Relaxed structures: IrF3

Films of IrF3 with (10-10) faces were cut to different thicknesses. Each has the bulk's composition, and bare surfaces. The in-plane lattice was held at the bulk's, and all atoms relaxed.

IrF3 (R-3c), relaxed in r2SCAN:
{"group": "R-3c", "cell": {"a": 4.941, "c": 13.723}, "sites": [["F", "18e", 0, 0.3302, 0.75], ["Ir", "6b", 0, 0, 0]]}

The (10-10) surface of IrF3 (R-3c), 4.3 Å film, relaxed in r2SCAN:
24
Lattice="13.7236 0 0 0 4.9408 0 0 0 15.8559" pbc="T T F"
F 2.135 1.887 5.358
F 8.996 3.054 5.358
F 4.6 1.103 6.268
F 11.462 3.838 6.268
F 12.424 1.353 6.86
F 5.562 3.587 6.86
Ir 2.823 1.678 7.08
Ir 9.685 3.262 7.08
F 9.865 1.04 7.252
F 3.003 3.901 7.252
Ir 4.575 0 7.928
Ir 11.436 0 7.928
F 1.144 2.264 7.928
F 8.005 2.677 7.928
F 6.146 1.04 8.604
F 13.008 3.901 8.604
Ir 13.188 1.678 8.776
Ir 6.326 3.262 8.776
F 3.587 1.353 8.996
F 10.448 3.587 8.996
F 11.411 1.103 9.588
F 4.549 3.838 9.588
F 0.153 1.887 10.498
F 7.014 3.054 10.498

The (10-10) surface of IrF3 (R-3c), 4.3 Å film, relaxed in PBEsol:
24
Lattice="13.7183 0 0 0 4.9438 0 0 0 15.8559" pbc="T T F"
F 2.082 1.771 5.359
F 8.941 3.172 5.359
F 4.561 1.053 6.236
F 11.421 3.891 6.236
F 12.427 1.366 6.884
F 5.568 3.578 6.884
Ir 2.799 1.619 7.069
Ir 9.658 3.325 7.069
F 9.871 1.085 7.275
F 3.012 3.859 7.275
Ir 4.573 0 7.928
Ir 11.432 0 7.928
F 1.143 2.224 7.928
F 8.002 2.72 7.928
F 6.133 1.085 8.581
F 12.992 3.859 8.581
Ir 13.206 1.619 8.786
Ir 6.347 3.325 8.786
F 3.577 1.366 8.972
F 10.436 3.578 8.972
F 11.443 1.053 9.62
F 4.584 3.891 9.62
F 0.204 1.771 10.497
F 7.064 3.172 10.497

The (10-10) surface of IrF3 (R-3c), 5.7 Å film, relaxed in r2SCAN:
32
Lattice="13.7236 0 0 0 4.9408 0 0 0 17.2832" pbc="T T F"
F 1.432 0.72 5.821
F 8.294 4.221 5.821
Ir 2.16 2.279 6.547
Ir 9.021 2.662 6.547
F 5.545 0.637 6.56
F 10.21 0.989 6.628
F 3.348 3.952 6.628
F 12.407 4.304 6.56
F 8.067 1.504 7.836
F 1.206 3.437 7.836
F 3.383 1.549 7.949
F 10.245 3.392 7.949
Ir 11.374 0.107 7.978
F 12.585 1.7 7.952
F 5.723 3.24 7.952
Ir 4.512 4.834 7.978
F 5.713 0.77 9.331
F 1.191 0.922 9.334
Ir 6.925 2.364 9.306
Ir 0.063 2.577 9.306
F 8.053 4.019 9.334
F 12.575 4.171 9.331
F 10.231 0.967 9.447
F 3.369 3.974 9.447
Ir 2.415 0.192 10.736
F 8.088 1.481 10.655
F 12.753 1.833 10.723
F 5.891 3.107 10.723
F 1.226 3.459 10.655
Ir 9.277 4.749 10.736
F 3.143 1.751 11.462
F 10.005 3.19 11.462

The (10-10) surface of IrF3 (R-3c), 5.7 Å film, relaxed in PBEsol:
32
Lattice="13.7183 0 0 0 4.9438 0 0 0 17.2832" pbc="T T F"
F 1.521 0.701 5.755
F 8.38 4.243 5.755
F 5.554 0.479 6.546
F 12.413 4.465 6.546
F 10.198 1.067 6.626
Ir 2.126 2.252 6.567
Ir 8.985 2.692 6.567
F 3.339 3.877 6.626
F 8.048 1.471 7.826
F 1.188 3.473 7.826
F 3.399 1.429 7.922
F 10.258 3.515 7.922
Ir 11.368 0.211 7.973
F 12.568 1.819 7.972
F 5.708 3.125 7.972
Ir 4.509 4.733 7.973
F 5.724 0.653 9.311
Ir 6.923 2.261 9.31
Ir 0.064 2.683 9.31
F 12.583 4.291 9.311
F 1.174 1.043 9.361
F 8.033 3.901 9.361
F 10.244 1.001 9.457
F 3.384 3.943 9.457
Ir 2.447 0.22 10.717
F 8.093 1.405 10.657
F 12.737 1.993 10.737
F 5.878 2.95 10.737
F 1.234 3.539 10.657
Ir 9.306 4.724 10.717
F 3.052 1.771 11.528
F 9.911 3.173 11.528

The (10-10) surface of IrF3 (R-3c), 7.1 Å film, relaxed in r2SCAN:
40
Lattice="13.7236 0 0 0 4.9408 0 0 0 18.7105" pbc="T T F"
F 1.379 0.719 5.816
F 8.241 4.222 5.816
F 5.503 0.777 6.488
F 12.365 4.164 6.488
F 10.171 0.991 6.624
Ir 2.115 2.261 6.573
Ir 8.977 2.68 6.573
F 3.309 3.95 6.624
Ir 11.383 0.072 7.904
F 12.649 1.628 7.881
F 5.787 3.313 7.881
Ir 4.521 4.869 7.904
F 3.318 1.508 7.974
F 8.062 1.619 7.987
F 1.2 3.322 7.987
F 10.18 3.432 7.974
F 5.729 0.81 9.268
F 12.591 4.131 9.268
F 1.133 0.81 9.442
F 10.293 1.002 9.355
Ir 0 2.47 9.355
Ir 6.862 2.47 9.355
F 3.431 3.938 9.355
F 7.995 4.131 9.442
F 3.543 1.508 10.736
F 12.523 1.619 10.723
F 5.661 3.322 10.723
F 10.405 3.432 10.736
Ir 9.203 0.072 10.806
F 7.937 1.628 10.83
F 1.075 3.313 10.83
Ir 2.341 4.869 10.806
F 10.415 0.991 12.086
Ir 4.747 2.261 12.138
Ir 11.609 2.68 12.138
F 3.553 3.95 12.086
F 1.359 0.777 12.222
F 8.22 4.164 12.222
F 5.482 0.719 12.895
F 12.344 4.222 12.895

The (10-10) surface of IrF3 (R-3c), 7.1 Å film, relaxed in PBEsol:
40
Lattice="13.7183 0 0 0 4.9438 0 0 0 18.7105" pbc="T T F"
F 1.719 0.846 5.44
F 8.578 4.098 5.44
F 5.48 0.72 6.469
Ir 2.1 2.282 6.538
Ir 8.96 2.662 6.538
F 12.339 4.224 6.469
F 10.133 0.989 6.638
F 3.274 3.955 6.638
Ir 11.363 0.089 7.897
F 12.636 1.638 7.887
F 5.777 3.306 7.887
Ir 4.504 4.855 7.897
F 3.276 1.446 7.959
F 8.071 1.618 8.018
F 1.212 3.326 8.018
F 10.135 3.498 7.959
F 5.734 0.806 9.222
F 12.594 4.137 9.222
F 10.289 0.989 9.355
Ir 0 2.472 9.355
Ir 6.859 2.472 9.355
F 3.43 3.955 9.355
F 1.125 0.806 9.489
F 7.984 4.137 9.489
F 12.506 1.618 10.692
F 5.647 3.326 10.692
Ir 9.214 0.089 10.814
F 3.584 1.446 10.751
F 7.941 1.638 10.823
F 1.082 3.306 10.823
F 10.443 3.498 10.751
Ir 2.355 4.855 10.814
F 10.445 0.989 12.073
F 3.585 3.955 12.073
F 1.379 0.72 12.241
Ir 4.759 2.282 12.172
Ir 11.618 2.662 12.172
F 8.239 4.224 12.241
F 5.14 0.846 13.27
F 11.999 4.098 13.27
